Relaxed structures: Li2CaGeO4

Biaxial strain was applied to Li2CaGeO4 in the (001) plane. Positive strain is tensile. The atoms and the rest of the lattice relaxed, so that the only stress is the imposed one.

Li2CaGeO4 (I-42m), relaxed in PBEsol+D3 (GPAW):
{"group": "I-42m", "cell": {"a": 5.153, "c": 6.464}, "sites": [["Ca", "2b", 0, 0, 0.5], ["Ge", "2a", 0, 0, 0], ["Li", "4d", 0, 0.5, 0.25], ["O", "8i", 0.2038, 0.2038, 0.8479]]}

Li2CaGeO4 (I-42m), relaxed in r2SCAN (VASP):
{"group": "I-42m", "cell": {"a": 5.131, "c": 6.558}, "sites": [["Ca", "2b", 0, 0, 0.5], ["Ge", "2a", 0, 0, 0], ["Li", "4d", 0, 0.5, 0.25], ["O", "8i", 0.2018, 0.2018, 0.8494]]}

Li2CaGeO4 (I-42m), +1.5% biaxial strain in the (001) plane, relaxed in PBEsol (Quantum ESPRESSO):
{"group": "I-42m", "cell": {"a": 5.197, "c": 6.435}, "sites": [["Ca", "2b", 0, 0, 0.5], ["Ge", "2a", 0, 0, 0], ["Li", "4d", 0, 0.5, 0.25], ["O", "8i", 0.201, 0.201, 0.8468]]}

Li2CaGeO4 (I-42m), +1.5% biaxial strain in the (001) plane, relaxed in PBEsol+D3 (GPAW):
{"group": "I-42m", "cell": {"a": 5.231, "c": 6.341}, "sites": [["Ca", "2b", 0, 0, 0.5], ["Ge", "2a", 0, 0, 0], ["Li", "4d", 0, 0.5, 0.25], ["O", "8i", 0.2011, 0.2011, 0.8444]]}

Li2CaGeO4 (I-42m), +1.5% biaxial strain in the (001) plane, relaxed in r2SCAN (VASP):
{"group": "I-42m", "cell": {"a": 5.208, "c": 6.45}, "sites": [["Ca", "2b", 0, 0, 0.5], ["Ge", "2a", 0, 0, 0], ["Li", "4d", 0, 0.5, 0.25], ["O", "8i", 0.1995, 0.1995, 0.8469]]}

Li2CaGeO4 (I-42m), +1.5% biaxial strain in the (001) plane, relaxed in PBE (CP2K):
{"group": "I-42m", "cell": {"a": 5.26, "c": 6.654}, "sites": [["Ca", "2b", 0, 0, 0.5], ["Ge", "2a", 0, 0, 0], ["Li", "4d", 0, 0.5, 0.25], ["O", "8i", 0.2006, 0.2006, 0.8496]]}

Li2CaGeO4 (I-42m), +3% biaxial strain in the (001) plane, relaxed in PBEsol (Quantum ESPRESSO):
{"group": "I-42m", "cell": {"a": 5.273, "c": 6.328}, "sites": [["Ca", "2b", 0, 0, 0.5], ["Ge", "2a", 0, 0, 0], ["Li", "4d", 0, 0.5, 0.25], ["O", "8i", 0.1981, 0.1981, 0.8434]]}

Li2CaGeO4 (I-42m), +3% biaxial strain in the (001) plane, relaxed in PBEsol+D3 (GPAW):
{"group": "I-42m", "cell": {"a": 5.308, "c": 6.245}, "sites": [["Ca", "2b", 0, 0, 0.5], ["Ge", "2a", 0, 0, 0], ["Li", "4d", 0, 0.5, 0.25], ["O", "8i", 0.1981, 0.1981, 0.8407]]}

Li2CaGeO4 (I-42m), +3% biaxial strain in the (001) plane, relaxed in r2SCAN (VASP):
{"group": "I-42m", "cell": {"a": 5.285, "c": 6.347}, "sites": [["Ca", "2b", 0, 0, 0.5], ["Ge", "2a", 0, 0, 0], ["Li", "4d", 0, 0.5, 0.25], ["O", "8i", 0.1969, 0.1969, 0.844]]}

Li2CaGeO4 (I-42m), +3% biaxial strain in the (001) plane, relaxed in PBE (CP2K):
{"group": "I-42m", "cell": {"a": 5.337, "c": 6.525}, "sites": [["Ca", "2b", 0, 0, 0.5], ["Ge", "2a", 0, 0, 0], ["Li", "4d", 0, 0.5, 0.25], ["O", "8i", 0.1976, 0.1976, 0.8457]]}

Li2CaGeO4 (I-42m), +4.5% biaxial strain in the (001) plane, relaxed in PBEsol (Quantum ESPRESSO):
{"group": "I-42m", "cell": {"a": 5.35, "c": 6.241}, "sites": [["Ca", "2b", 0, 0, 0.5], ["Ge", "2a", 0, 0, 0], ["Li", "4d", 0, 0.5, 0.25], ["O", "8i", 0.1949, 0.1949, 0.8396]]}

Li2CaGeO4 (I-42m), +4.5% biaxial strain in the (001) plane, relaxed in PBEsol+D3 (GPAW):
{"group": "I-42m", "cell": {"a": 5.385, "c": 6.167}, "sites": [["Ca", "2b", 0, 0, 0.5], ["Ge", "2a", 0, 0, 0], ["Li", "4d", 0, 0.5, 0.25], ["O", "8i", 0.1947, 0.1947, 0.837]]}

Li2CaGeO4 (I-42m), +4.5% biaxial strain in the (001) plane, relaxed in r2SCAN (VASP):
{"group": "I-42m", "cell": {"a": 5.362, "c": 6.274}, "sites": [["Ca", "2b", 0, 0, 0.5], ["Ge", "2a", 0, 0, 0], ["Li", "4d", 0, 0.5, 0.25], ["O", "8i", 0.194, 0.194, 0.841]]}

Li2CaGeO4 (I-42m), +4.5% biaxial strain in the (001) plane, relaxed in PBE (CP2K):
{"group": "I-42m", "cell": {"a": 5.415, "c": 6.425}, "sites": [["Ca", "2b", 0, 0, 0.5], ["Ge", "2a", 0, 0, 0], ["Li", "4d", 0, 0.5, 0.25], ["O", "8i", 0.1944, 0.1944, 0.8419]]}

Li2CaGeO4 (I-42m), +4.5% biaxial strain in the (001) plane, other dimensions held, relaxed in PBEsol (Quantum ESPRESSO):
{"group": "I-42m", "cell": {"a": 5.35, "c": 6.569}, "sites": [["Ca", "2b", 0, 0, 0.5], ["Ge", "2a", 0, 0, 0], ["Li", "4d", 0, 0.5, 0.25], ["O", "8i", 0.1965, 0.1965, 0.8483]]}

Li2CaGeO4 (I-42m), +4.5% biaxial strain in the (001) plane, other dimensions held, relaxed in PBEsol+D3 (GPAW):
{"group": "I-42m", "cell": {"a": 5.385, "c": 6.464}, "sites": [["Ca", "2b", 0, 0, 0.5], ["Ge", "2a", 0, 0, 0], ["Li", "4d", 0, 0.5, 0.25], ["O", "8i", 0.196, 0.196, 0.8448]]}

Li2CaGeO4 (I-42m), +4.5% biaxial strain in the (001) plane, other dimensions held, relaxed in r2SCAN (VASP):
{"group": "I-42m", "cell": {"a": 5.362, "c": 6.557}, "sites": [["Ca", "2b", 0, 0, 0.5], ["Ge", "2a", 0, 0, 0], ["Li", "4d", 0, 0.5, 0.25], ["O", "8i", 0.195, 0.195, 0.848]]}

Li2CaGeO4 (I-42m), +4.5% biaxial strain in the (001) plane, other dimensions held, relaxed in PBE (CP2K):
{"group": "I-42m", "cell": {"a": 5.415, "c": 6.81}, "sites": [["Ca", "2b", 0, 0, 0.5], ["Ge", "2a", 0, 0, 0], ["Li", "4d", 0, 0.5, 0.25], ["O", "8i", 0.1966, 0.1966, 0.8519]]}
